Relaxed structures: RuAs2

In RuAs2, one Ru atom in 8 was replaced by Mn, Co or Ir. All runs used one cell of 24 atoms, in which the atoms and the lattice relaxed.

Mn substituting for Ru in RuAs2 (Pnnm), 1 in 8, spin-polarized, relaxed in PBEsol (VASP):
{"group": "C2/m", "cell": {"a": 10.85, "b": 11.801, "c": 8.206, "beta": 131.32}, "sites": [["As", "4i", 0.2326, 0.5, 0.1346], ["As", "4i", 0.234, 0, 0.1385], ["As", "8j", 0.0948, 0.379, 0.3655], ["As", "8j", 0.098, 0.1254, 0.3658], ["As", "8j", 0.232, 0.2502, 0.1352], ["Mn", "2d", 0, 0.5, 0.5], ["Ru", "2c", 0, 0, 0.5], ["Ru", "4g", 0, 0.1249, 0], ["Ru", "4g", 0, 0.3755, 0], ["Ru", "4h", 0, 0.2506, 0.5]]}

Co substituting for Ru in RuAs2 (Pnnm), 1 in 8, spin-polarized, relaxed in PBEsol (VASP):
{"group": "C2/m", "cell": {"a": 10.811, "b": 11.867, "c": 8.178, "beta": 131.35}, "sites": [["As", "4i", 0.0939, 0.5, 0.8582], ["As", "4i", 0.0985, 0, 0.8663], ["As", "8j", 0.0965, 0.2494, 0.8642], ["As", "8j", 0.2274, 0.3785, 0.6336], ["As", "8j", 0.2326, 0.1243, 0.6342], ["Co", "2d", 0, 0.5, 0.5], ["Ru", "2c", 0, 0, 0.5], ["Ru", "4g", 0, 0.1235, 0], ["Ru", "4g", 0, 0.3757, 0], ["Ru", "4h", 0, 0.2467, 0.5]]}

Ir substituting for Ru in RuAs2 (Pnnm), 1 in 8, spin-polarized, relaxed in PBEsol (VASP):
{"group": "C2/m", "cell": {"a": 10.871, "b": 11.919, "c": 8.216, "beta": 131.37}, "sites": [["As", "4i", 0.0958, 0, 0.8642], ["As", "4i", 0.0992, 0.5, 0.8693], ["As", "8j", 0.097, 0.2497, 0.8649], ["As", "8j", 0.2321, 0.1241, 0.6359], ["As", "8j", 0.2334, 0.3731, 0.6354], ["Ir", "2d", 0, 0.5, 0.5], ["Ru", "2c", 0, 0, 0.5], ["Ru", "4g", 0, 0.1244, 0], ["Ru", "4g", 0, 0.3757, 0], ["Ru", "4h", 0, 0.2493, 0.5]]}
